Monoclinic Na4Ag2Mn3O6 from first principles

The starting structure is that of Na2MnO2 (C2/c), with the Na on one of its sites replaced by Ag.

VASP relaxed the atoms and the lattice in PBE+U, with PBE PAW potentials (O, Na_pv, Mn_pv, Ag), a 520 eV cutoff, Gaussian smearing of 0.05 eV, U = 3.9 eV on Mn d and 3×3×4 k-points along the computed cell's own vectors. r2SCAN was run once at that geometry, with no U, from the same starting spins. The spins are collinear and spin–orbit coupling is left out, so no moment has an orbital part. An atom's moment is the part within a sphere round it, so the atoms' moments needn't add up to the cell's. In a test, such moments on V to Ni lay typically 0.2 to 0.4 μB from measured ordered moments. In a test, a search of spin orders like the one below ended with antiparallel spins for three in four known antiferromagnets, and with parallel ones for seven in eight ferromagnets.

Computing times, on virtual CPUs of a shared server
Method | k-points | Work | Runs | Total CPU time
PBE+U (VASP) | 3×3×4 | 1 cell of 30 atoms, relaxed | 7 | 5.9 h
r2SCAN (VASP) | 3×3×4 | 1 cell of 30 atoms, fixed geometry | 1 | 78 min
A total includes any relaxation, mostly from another method's geometry, and further runs for band edges, spin states, other properties or references, whose cells and meshes can differ.

The atoms moved far, or the cell changed much in shape, as it relaxed. So its bonds may not be those of the starting structure. The PBE+U formation energy is against the pure elements, each relaxed by the same method but with no U on Mn. It includes the fitted corrections of Wang et al. (2021) that the Materials Project uses: −0.687 eV for each O and −1.668 eV for each Mn. In a test on known compounds, such values lay typically 0.05 eV per atom from measured enthalpies, and over 0.18 in one case of ten. It doesn't show whether the crystal is stable against other compounds.

The crystal is monoclinic (C2/c). Its 30-atom cell in JSON:
{"lattice_angstrom": [[6.4191, -6.2119, 0.4957], [6.4191, 6.2119, 0.4957], [-2.5871, 0.0, 5.401]], "species": ["O", "O", "O", "O", "O", "O", "O", "O", "O", "O", "O", "O", "Na", "Na", "Na", "Na", "Na", "Na", "Na", "Na", "Mn", "Mn", "Mn", "Mn", "Mn", "Mn", "Ag", "Ag", "Ag", "Ag"], "fractional": [[0.9061, 0.3149, 0.5131], [0.6851, 0.0939, 0.9869], [0.0939, 0.6851, 0.4869], [0.3149, 0.9061, 0.0131], [0.7995, 0.9248, 0.5024], [0.0752, 0.2005, 0.9976], [0.9248, 0.7995, 0.0024], [0.2005, 0.0752, 0.4976], [0.4923, 0.2476, 0.339], [0.7524, 0.5077, 0.161], [0.2476, 0.4923, 0.839], [0.5077, 0.7524, 0.661], [0.0622, 0.9378, 0.75], [0.9378, 0.0622, 0.25], [0.1991, 0.8009, 0.25], [0.8009, 0.1991, 0.75], [0.0312, 0.4219, 0.271], [0.5781, 0.9688, 0.229], [0.9688, 0.5781, 0.729], [0.4219, 0.0312, 0.771], [0.2962, 0.7038, 0.75], [0.1164, 0.2598, 0.71], [0.7402, 0.8836, 0.79], [0.7038, 0.2962, 0.25], [0.8836, 0.7402, 0.29], [0.2598, 0.1164, 0.21], [0.3918, 0.377, 0.6104], [0.6082, 0.623, 0.3896], [0.377, 0.3918, 0.1104], [0.623, 0.6082, 0.8896]]}

Spin moments in μB, in the same order of atoms:
PBE+U: 0.00 0.00 0.00 0.00 0.00 0.00 0.00 0.00 −0.04 −0.04 0.04 0.04 0.00 0.00 0.00 0.00 0.00 0.00 0.00 0.00 4.51 4.48 4.48 −4.51 −4.48 −4.48 0.00 0.00 0.00 0.00
r2SCAN: 0.00 0.00 0.00 0.00 0.00 0.00 0.00 0.00 −0.08 −0.08 0.08 0.08 0.00 0.00 0.00 0.00 0.00 0.00 0.00 0.00 4.37 4.32 4.32 −4.37 −4.32 −4.32 0.00 0.00 0.00 0.00

Net spin moment of the 30-atom cell: PBE+U gives 0.00 μB, r2SCAN gives 0.00 μB
Formation energy: PBE+U gives −1.461 eV/atom
Volume: PBE+U gives 14.89 Å³ per atom

In PBE+U the state given has antiparallel spins that cancel, and a gap at the computed k-points. Its spins started with sizes of 5 μB on Mn. The crystal was first relaxed from a start with parallel spins, and two other patterns of signs were then tried at that geometry. The lower lay 42 meV per atom of Mn below the first state, so it was relaxed in its turn and is the one given. The first had parallel spins, with a net moment of 30.00 μB for this cell. An order that wasn't tried may lie lower. The relaxation kept the symmetry of the atoms and their starting spins. Any distortions of under 0.02 Å were then averaged out.